Pb3SnHgSe5 (R3m)

This crystal was built from Pb3SnHgTe5 (R3m; itself made from Pb4SnTe5 by substitution) by replacing Te by Se.

Structure relaxed by HSE06 in the program VASP. Relaxed separately: r2SCAN (VASP) and the machine-learned potential PET-OMat-S.

Computing times, on virtual CPUs of a shared Intel Xeon server
Method | k-points | One run
HSE06 (VASP) | 3×3×3 | 6.6 min on 16 CPUs
r2SCAN (VASP) | 7×7×7 | 3.1 min on 6 CPUs
LAK (VASP) | 7×7×7 | 19 min on 4 CPUs
OFR2 (VASP) | 7×7×7 | 2.4 min on 4 CPUs
HSE12 (VASP) | 4×4×4 | 25 min on 16 CPUs
G0W0@r2SCAN (VASP) | 4×4×4 | 1.7 h on 16 CPUs
evGW0@r2SCAN (VASP) | 3×3×3 | 36 min on 16 CPUs
PET-OMat-S | n/a | under 1 s on 1 CPU
One run is the wall time to compute the 10-atom cell from scratch, at fixed geometry with those k-points, plus any analysis of its bands, orbitals and charges, which differs between methods. Semilocal runs correct the energies, forces and stresses of HSE06 (VASP) for a coarse k-mesh, and a single run's time leaves them out.

A machine-learned potential finds that this structure, once disturbed, distorts and gains at least 20 meV per atom. Spin-orbit coupling is left out of the properties listed below, though the crystal holds Hg and Pb. The HSE06 k-mesh is coarse, which can put its gap about 0.1 eV off.

The crystal is trigonal (R3m). Its primitive cell in fractional coordinates:
a, b, c = 4.293, 4.293, 17.479 Å; α, β, γ = 97.05°, 90°, 120°
Sn 0.0034 0.0068 0.0101
Se 0.3041 0.6082 0.9123
Se 0.4982 0.9964 0.4946
Se 0.9011 0.8022 0.7033
Se 0.7022 0.4044 0.1067
Se 0.0952 0.1905 0.2857
Hg 0.3985 0.797 0.1955
Pb 0.7961 0.5922 0.3884
Pb 0.199 0.398 0.597
Pb 0.6021 0.2043 0.8064

Sn has 6 Se at 2.99 to 3.00 Å; Hg has 6 Se at 2.92 to 2.93 Å; Pb has 6 Se at 3.05 to 3.09 Å.

Property | HSE06 | r2SCAN | PET-OMat-S
Band gap (eV) | 0.67 | 0.40 | n/a
Formation energy (eV/atom) | −0.461 | −0.503 | −0.430
Volume per atom (Å³) | 27.61 | 27.80 | 28.45
Harmonic-mean electron mass (m_e) | n/a | 0.220 | n/a
Harmonic-mean hole mass (m_e) | n/a | 0.37 | n/a

In HSE06 the gap is direct. The self-consistent evGW0@r2SCAN in the program VASP gives a band gap of 0.50 eV. Local-orbital LDA in the program SIESTA disagrees on the band gap, giving 0.16 eV.

At 0 K, PET-OMat-S finds it unstable against strain.